Relaxed structures: La2Ag2SiSn

One point defect at a time was put into La2Ag2SiSn: Si vacancy; Ag-on-Si antisite; N interstitial. The perfect cell has 24 atoms. Its lattice was held, and the atoms relaxed.

A neutral Si vacancy in La2Ag2SiSn (P3m1), 24-atom cell, relaxed in PBEsol:
23
Lattice="-4.6362 0 -7.7574 4.6362 0 -7.7574 4.6362 -8.0302 0" pbc="T T T"
La 4.594 -7.758 -11.798
La 2.318 -4.382 -11.825
Ag 0.028 -2.673 -10.423
Sn -2.318 -1.303 -10.017
Sn 2.318 -1.232 -9.968
Ag 2.318 -6.671 -9.539
Sn 0.012 -5.271 -9.441
Sn 4.624 -5.271 -9.441
Ag 6.954 -6.628 -9.176
La 2.318 -3.677 -7.758
La -2.318 -3.619 -7.752
La 0.009 -0.278 -7.733
La 4.627 -0.278 -7.733
Ag -0.051 -5.352 -6.338
Ag 4.687 -5.352 -6.338
Si 6.954 -6.822 -6.118
Si 0.019 -2.738 -5.568
Si 4.618 -2.738 -5.568
Ag 2.318 -1.404 -5.533
Ag -2.318 -1.464 -5.388
La 4.679 -7.758 -4.04
La 2.318 -4.326 -4.002
Ag -0.028 -2.673 -2.665

A neutral Ag-on-Si antisite in La2Ag2SiSn (P3m1), 24-atom cell, relaxed in PBEsol:
24
Lattice="-4.6362 0 -7.7574 4.6362 0 -7.7574 4.6362 -8.0302 0" pbc="T T T"
La 4.618 -7.725 -11.791
La 2.318 -4.388 -11.787
Ag 0.014 -2.661 -10.406
Sn -2.318 -1.258 -10.046
Sn 2.318 -1.241 -9.988
Sn 0.009 -5.26 -9.426
Sn 4.627 -5.26 -9.426
Ag 2.318 -6.666 -9.322
Ag 6.954 -6.628 -9.125
La 2.318 -3.692 -7.695
La -2.318 -3.573 -7.74
La 0.047 -0.336 -7.717
La 4.589 -0.336 -7.717
Ag -0.093 -5.34 -6.319
Ag 4.729 -5.34 -6.319
Si 6.954 -6.801 -6.16
Ag 2.318 -6.747 -6.229
Si 0.003 -2.755 -5.516
Si 4.634 -2.755 -5.516
Ag 2.318 -1.4 -5.458
Ag -2.318 -1.452 -5.381
La 4.655 -7.725 -4.033
La 2.318 -4.364 -3.999
Ag -0.014 -2.661 -2.649

A neutral N interstitial in La2Ag2SiSn (P3m1), 24-atom cell, relaxed in PBEsol:
25
Lattice="-4.6362 0 -7.7574 4.6362 0 -7.7574 4.6362 -8.0302 0" pbc="T T T"
La 2.316 -3.863 -11.83
La 0.029 -0.126 -11.769
Sn 0.047 -5.294 -10.122
Sn 4.585 -5.294 -10.122
Ag 6.952 -6.673 -9.972
Sn 2.316 -1.389 -9.916
Sn -2.32 -1.326 -9.846
Ag 2.316 -6.687 -9.494
Ag -0.027 -2.659 -9.195
Ag 4.659 -2.659 -9.195
La 4.863 -7.807 -7.759
La 9.041 -7.807 -7.759
La 6.952 -4.331 -7.755
La 2.316 -4.091 -7.715
N 6.952 -6.676 -7.535
Si -0.022 -2.674 -6.251
Si 4.653 -2.674 -6.251
Si 2.316 -6.707 -6.1
Ag -2.32 -1.322 -6.052
Si 6.952 -6.687 -5.725
Ag 2.316 -1.388 -5.738
Ag 0.047 -5.34 -5.519
Ag 4.585 -5.34 -5.519
La 2.316 -3.892 -3.989
La -0.034 -0.126 -4.012
